Relaxed structures: ZrTiAu6

One point defect at a time was put into ZrTiAu6: Zr vacancy; Au vacancy (next to 8 Au, 3 Ti and 1 Zr); Ti-on-Au antisite (next to 8 Au, 2 Ti and 2 Zr). The perfect cell has 32 atoms. Its lattice was held, and the atoms relaxed.

ZrTiAu6 (C2/m), relaxed in r2SCAN:
{"group": "C2/m", "cell": {"a": 8.708, "b": 4.331, "c": 8.621, "beta": 119.61}, "sites": [["Au", "4i", 0.0052, 0.5, 0.7508], ["Au", "4i", 0.2477, 0, 0.866], ["Au", "4i", 0.2487, 0.5, 0.6176], ["Ti", "2c", 0, 0, 0.5], ["Zr", "2a", 0, 0, 0]]}

ZrTiAu6 (C2/m), relaxed in PBEsol:
{"group": "C2/m", "cell": {"a": 8.657, "b": 4.285, "c": 8.535, "beta": 119.49}, "sites": [["Au", "4i", 0.0046, 0.5, 0.7504], ["Au", "4i", 0.2478, 0, 0.8667], ["Au", "4i", 0.2487, 0.5, 0.6181], ["Ti", "2c", 0, 0, 0.5], ["Zr", "2a", 0, 0, 0]]}

A neutral Zr vacancy in ZrTiAu6 (C2/m), 32-atom cell, relaxed in r2SCAN:
{"group": "C2/m", "cell": {"a": 17.243, "b": 8.661, "c": 8.708, "beta": 119.61}, "sites": [["Au", "4i", 0.0614, 0, 0.7622], ["Au", "4i", 0.0685, 0.5, 0.7495], ["Au", "4i", 0.1208, 0.5, 0.4841], ["Au", "4i", 0.1263, 0, 0.5017], ["Au", "4i", 0.1898, 0.5, 0.2515], ["Au", "4i", 0.1902, 0, 0.2487], ["Au", "8j", 0.065, 0.2381, 0.2439], ["Au", "8j", 0.1262, 0.2526, 0.9953], ["Au", "8j", 0.1907, 0.2525, 0.7492], ["Ti", "4f", 0.25, 0.25, 0.5], ["Ti", "4i", 0.2483, 0, 0.9941], ["Zr", "2b", 0, 0.5, 0], ["Zr", "4h", 0, 0.2441, 0.5]]}

A neutral Zr vacancy in ZrTiAu6 (C2/m), 32-atom cell, relaxed in PBEsol:
{"group": "C2/m", "cell": {"a": 17.071, "b": 8.569, "c": 8.657, "beta": 119.49}, "sites": [["Au", "4i", 0.061, 0, 0.7616], ["Au", "4i", 0.0684, 0.5, 0.7494], ["Au", "4i", 0.1216, 0.5, 0.4847], ["Au", "4i", 0.1265, 0, 0.5036], ["Au", "4i", 0.1893, 0, 0.2485], ["Au", "4i", 0.1898, 0.5, 0.2505], ["Au", "8j", 0.0648, 0.2383, 0.2442], ["Au", "8j", 0.1262, 0.2527, 0.9955], ["Au", "8j", 0.1906, 0.2533, 0.7495], ["Ti", "4f", 0.25, 0.25, 0.5], ["Ti", "4i", 0.2477, 0, 0.9938], ["Zr", "2b", 0, 0.5, 0], ["Zr", "4h", 0, 0.2445, 0.5]]}

A neutral Au vacancy (next to 8 Au, 3 Ti and 1 Zr) in ZrTiAu6 (C2/m), 32-atom cell, relaxed in r2SCAN:
31
Lattice="0 -8.6615 0 8.7079 0 -0.0141 -4.248 4.3307 7.5021" pbc="T T T"
Zr 4.346 -6.527 0.008
Zr 4.346 -2.134 0.008
Zr 0.104 -4.331 0.065
Au 6.016 -4.331 0.881
Au 1.591 -6.577 1.035
Au 1.591 -2.084 1.035
Au 5.944 0 1.134
Au 3.272 -4.331 1.815
Au 7.616 -6.522 1.87
Au 7.616 -2.139 1.87
Au 3.126 0 1.99
Au 4.92 -6.513 2.87
Au 0.594 -4.331 2.925
Au 4.92 -2.149 2.87
Ti 2.231 -6.476 3.735
Ti 6.542 -4.331 3.692
Ti 2.231 -2.186 3.735
Ti -1.975 0 3.802
Au 3.891 -4.331 4.622
Au -0.463 -2.221 4.613
Au -0.463 2.221 4.613
Au 3.965 0 4.653
Au 1.164 0 5.089
Au -3.146 -2.162 5.662
Au -3.146 2.162 5.662
Au 1.264 -4.331 5.765
Au -1.556 -4.331 6.519
Au 2.792 -2.031 6.471
Au -1.424 0 6.482
Au 2.792 2.031 6.471
Zr 4.336 -4.331 7.482

A neutral Au vacancy (next to 8 Au, 3 Ti and 1 Zr) in ZrTiAu6 (C2/m), 32-atom cell, relaxed in PBEsol:
31
Lattice="0 -8.5694 0 8.6569 0 0.0051 -4.2067 4.2847 7.4267" pbc="T T T"
Zr 4.32 -6.451 0.003
Zr 0.032 -4.285 0.01
Zr 4.32 -2.118 0.003
Zr -0.011 0 0.078
Au 5.972 -4.285 0.895
Au 1.607 -6.428 1.023
Au 1.607 -2.141 1.023
Au 5.936 0 1.073
Au 7.582 -6.45 1.87
Au 3.297 -4.285 1.879
Au 7.582 -2.119 1.87
Au 3.114 0 1.895
Au 4.899 -6.462 2.842
Au 4.899 -2.107 2.842
Au 0.588 -4.285 2.862
Ti 2.219 -6.425 3.712
Ti 6.502 -4.285 3.665
Ti 2.219 -2.144 3.712
Ti -1.986 0 3.749
Au 3.873 -4.285 4.649
Au -0.444 -2.165 4.565
Au 3.902 0 4.576
Au -0.444 2.165 4.565
Au 1.178 0 5.276
Au 1.223 -4.285 5.644
Au -3.119 -2.133 5.586
Au -3.119 2.133 5.586
Au -1.519 -4.285 6.418
Au 2.81 -2.092 6.439
Au 2.81 2.092 6.439
Au -1.457 0 6.462

A neutral Ti-on-Au antisite (next to 8 Au, 2 Ti and 2 Zr) in ZrTiAu6 (C2/m), 32-atom cell, relaxed in r2SCAN:
32
Lattice="0 -8.6615 0 8.7079 0 -0.0141 -4.248 4.3307 7.5021" pbc="T T T"
Zr 0.022 -4.331 0.067
Au 1.691 -6.598 1.025
Au 6.004 -4.331 1.021
Au 1.691 -2.063 1.025
Au 5.87 0 1.047
Au 7.609 -6.536 1.84
Au 3.229 -4.331 1.818
Au 7.609 -2.126 1.84
Ti 3.256 0 1.934
Au 4.868 -6.533 2.838
Au 4.868 -2.128 2.838
Au 0.601 0 2.822
Au 0.575 -4.331 2.867
Ti -2.087 -4.331 3.724
Ti 2.209 -2.181 3.773
Ti 6.513 0 3.755
Ti 2.209 2.181 3.773
Au 3.934 -4.331 4.573
Au -0.483 -2.183 4.614
Au 3.86 0 4.605
Au -0.483 2.183 4.614
Au -3.142 -2.185 5.626
Au 1.185 0 5.575
Au -3.142 2.185 5.626
Au 1.246 -4.331 5.662
Au 2.859 -2.13 6.495
Au -1.563 0 6.48
Au 2.859 2.13 6.495
Au -1.483 -4.331 6.587
Zr 4.456 -4.331 7.438
Zr 0.137 -2.112 7.456
Zr 0.137 2.112 7.456

A neutral Ti-on-Au antisite (next to 8 Au, 2 Ti and 2 Zr) in ZrTiAu6 (C2/m), 32-atom cell, relaxed in PBEsol:
32
Lattice="0 -8.5694 0 8.6569 0 0.0051 -4.2067 4.2847 7.4267" pbc="T T T"
Zr 0.026 -4.285 0.06
Au 1.676 -6.518 1.012
Au 5.97 -4.285 1.006
Au 1.676 -2.051 1.012
Au 5.856 0 1.049
Au 7.571 -6.455 1.847
Au 3.222 -4.285 1.819
Au 7.571 -2.114 1.847
Ti 3.241 0 1.918
Au 4.854 -6.461 2.823
Au 0.577 -4.285 2.846
Au 4.854 -2.108 2.823
Au 0.603 0 2.793
Ti -2.074 -4.285 3.683
Ti 2.209 -2.149 3.736
Ti 6.497 0 3.739
Ti 2.209 2.149 3.736
Au 3.911 -4.285 4.553
Au -0.468 -2.16 4.579
Au 3.853 0 4.575
Au -0.468 2.16 4.579
Au 1.191 0 5.524
Au 1.241 -4.285 5.617
Au -3.116 -2.157 5.568
Au -3.116 2.157 5.568
Au 2.851 -2.107 6.448
Au -1.53 0 6.426
Au 2.851 2.107 6.448
Au -1.473 -4.285 6.518
Zr 4.439 -4.285 7.387
Zr 0.147 -2.103 7.398
Zr 0.147 2.103 7.398
